Pt2Pd8MgInGe2 (I4/mmm)

This crystal was built from PtPd4InGe (P4/mmm) by replacing 50% of the In by Mg in an ordered pattern.

VASP relaxed the cell in r2SCAN, with PBE PAW potentials (Mg, Ge_d, Pd, In_d, Pt), a 500 eV cutoff, Gaussian smearing of 0.1 eV. That geometry also served for SCAN (VASP). A copy was also relaxed with PBEsol (VASP) and the machine-learned potential PET-OMat-S.

Computing times, on virtual CPUs of a shared Intel Xeon server
Method | k-points | One run
r2SCAN (VASP) | 6×6×6 | not given
r2SCAN (GPAW) | 6×6×6 | 20 min on 8 CPUs
PBEsol (VASP) | 6×6×6 | not given
v2-sregTM (VASP) | 6×6×6 | not given
SCAN (VASP) | 6×6×6 | not given
PET-OMat-S | n/a | under 1 s on 1 CPU
One run is the wall time to compute the 14-atom cell from scratch, at fixed geometry with those k-points, plus any analysis of its bands, orbitals and charges, which differs between methods.

The density of states is a broadened average over interpolated bands, and can be 20% or more from the value at the Fermi level itself.

Formation energy (eV/atom): r2SCAN gives −0.512, PBEsol gives −0.490, PET-OMat-S gives −0.496
Volume per atom (Å³): r2SCAN gives 16.00, PBEsol gives 15.67, PET-OMat-S gives 16.43
Bulk modulus (GPa): PET-OMat-S gives 143
Density of states within 0.4 eV of E_F (states/eV per atom): r2SCAN gives 0.58, PBEsol gives 0.64, SCAN gives 0.63

It has no band gap in r2SCAN.

At 0 K, PET-OMat-S finds no imaginary vibration in a supercell of 56 atoms.

{"space_group": "I4/mmm (No. 139)", "abc_angstrom": [5.657, 5.657, 13.999], "angles": [90, 90, 90], "sites": [["Ge", "4d", 0, 0.5, 0.25], ["Pd", "16m", 0.2492, 0.2492, 0.1438], ["Mg", "2a", 0, 0, 0], ["In", "2b", 0, 0, 0.5], ["Pt", "4c", 0, 0.5, 0]]}